In2GaAl3Sb6 (P31m)

This crystal was built from In2GaAl3N6 (P31m; itself made from InN by substitution) by replacing N by Sb.

How was it computed?
Structure relaxed by r2SCAN in our DFT code. Also run on that structure: G0W0@PBEsol (VASP). Relaxed separately: PBEsol (our DFT code).

Computing times, on virtual CPUs of a shared Intel Xeon server
Method | k-points | One run
r2SCAN (our DFT code) | 4×4×4 | 95 s on 1 CPU
PBEsol (our DFT code) | 4×4×4 | 47 s on 1 CPU
r2SCAN+D3(BJ) (VASP) | 4×4×4 | not given
TASK (VASP) | 4×4×4 | not given
DSH (VASP) | 2×2×2 | not given
HSE06 (our DFT code) | 2×2×2 | 62 s on 1 CPU
G0W0@PBEsol (VASP) | 2×2×2 | not given
evGW0@PBEsol (VASP) | 2×2×2 | not given
One run is the wall time to compute the 12-atom cell from scratch, at fixed geometry with those k-points, plus any analysis of its bands, orbitals and charges, which differs between methods. One run of DSH (VASP) leaves out the run for its permittivity.

The G0W0@PBEsol gap is rough, as its basis and k-mesh aren't fully converged. Spin-orbit coupling is left out of the properties listed below, though the crystal holds Sb.

Where are the atoms?
The crystal is trigonal (P31m). Its primitive cell in fractional coordinates:
a, b, c = 7.683, 7.683, 7.306 Å; α, β, γ = 90°, 90°, 120°
Sb 0.6667 0.3333 0.1072
Sb 0.3176 0 0.6312
Sb 0.3333 0.6667 0.1072
Sb 0 0.3176 0.6312
Sb 0 0 0.1304
Sb 0.6824 0.6824 0.6312
Al 0.3287 0 0.9983
Al 0 0.3287 0.9983
Al 0.6713 0.6713 0.9983
Ga 0 0 0.4968
In 0.6667 0.3333 0.4949
In 0.3333 0.6667 0.4949

What is known of its stability?
At 0 K, r2SCAN finds no imaginary vibration at the zone centre.

What does the calculation predict?
Band gap (eV): r2SCAN gives 0.79, G0W0@PBEsol gives 0.90, PBEsol gives 0.42
Formation energy (eV/atom): r2SCAN gives −0.238, PBEsol gives −0.091
Volume per atom (Å³): r2SCAN gives 31.12, PBEsol gives 30.72
Bulk modulus (GPa): PBEsol gives 50

In r2SCAN the gap is direct; the valence edge is mainly Sb p. The self-consistent evGW0@PBEsol in the program VASP gives a band gap of 0.98 eV. The hybrid DSH in the program VASP disagrees on the band gap, giving 1.20 eV.